Monoclinic ScMoO4F from first principles

The starting structure is a calculated one from the Open Quantum Materials Database.

The geometry is from HSE06 (our DFT code, 420 eV cutoff) under symmetry constraints. Values from r2SCAN (our DFT code), the machine-learned potential PET-OMAD-S and r2SCAN+D3(BJ) (our DFT code) follow a separate relaxation.

Computing times, on virtual CPUs of a shared Intel Xeon server
Method | k-points | One run
HSE06 (our DFT code) | 5×5×4 | 94 s on 4 CPUs
HSE06 (VASP) | 3×3×2 | not given
r2SCAN (our DFT code) | 5×5×4 | 1.9 min on 1 CPU
r2SCAN+D3(BJ) (our DFT code) | 5×5×4 | 72 s on 1 CPU
MS0 (VASP) | 5×5×4 | not given
HISS (our DFT code) | 3×3×2 | 1.9 min on 1 CPU
PET-OMAD-S | n/a | under 1 s on 1 CPU
One run is the wall time to compute the 14-atom cell from scratch, at fixed geometry with those k-points, plus any analysis of its bands, orbitals and charges, which differs between methods. Semilocal runs correct the energies, forces and stresses of HSE06 (VASP) and HISS (our DFT code) for a coarse k-mesh, and a single run's time leaves them out.

{"space_group": "C2/m (No. 12)", "abc_angstrom": [9.211, 7.024, 8.676], "angles": [90, 120.76, 90], "sites": [["O", "4i", 0.232, 0, 0.4631], ["O", "4i", 0.4225, 0, 0.2583], ["O", "8j", 0.1669, 0.2965, 0.2122], ["F", "4i", 0.9153, 0, 0.0741], ["Sc", "4i", 0.1732, 0, 0.1944], ["Mo", "4i", 0.631, 0, 0.304]]}

Sc has 2 F at 2.04 to 2.05 and 4 O at 2.07 to 2.11 Å; Mo has 4 O at 1.75 Å.

Property | HSE06 | r2SCAN | PET-OMAD-S | r2SCAN+D3(BJ)
Band gap (eV) | 5.33 | 4.17 | n/a | 4.18
Formation energy (eV/atom) | −2.841 | −2.956 | n/a | −2.952
Volume per atom (Å³) | 17.23 | 16.64 | 16.97 | 16.06
Bulk modulus (GPa) | n/a | n/a | 28 | n/a
Highest TO phonon at Γ (cm⁻¹) | n/a | n/a | 970 | n/a

In HSE06 the gap is nearly direct; the valence edge is mainly O p; the conduction edge is mainly Mo d and Sc d.

At 0 K, PBEsol in our DFT code finds almost no stiffness against one strain.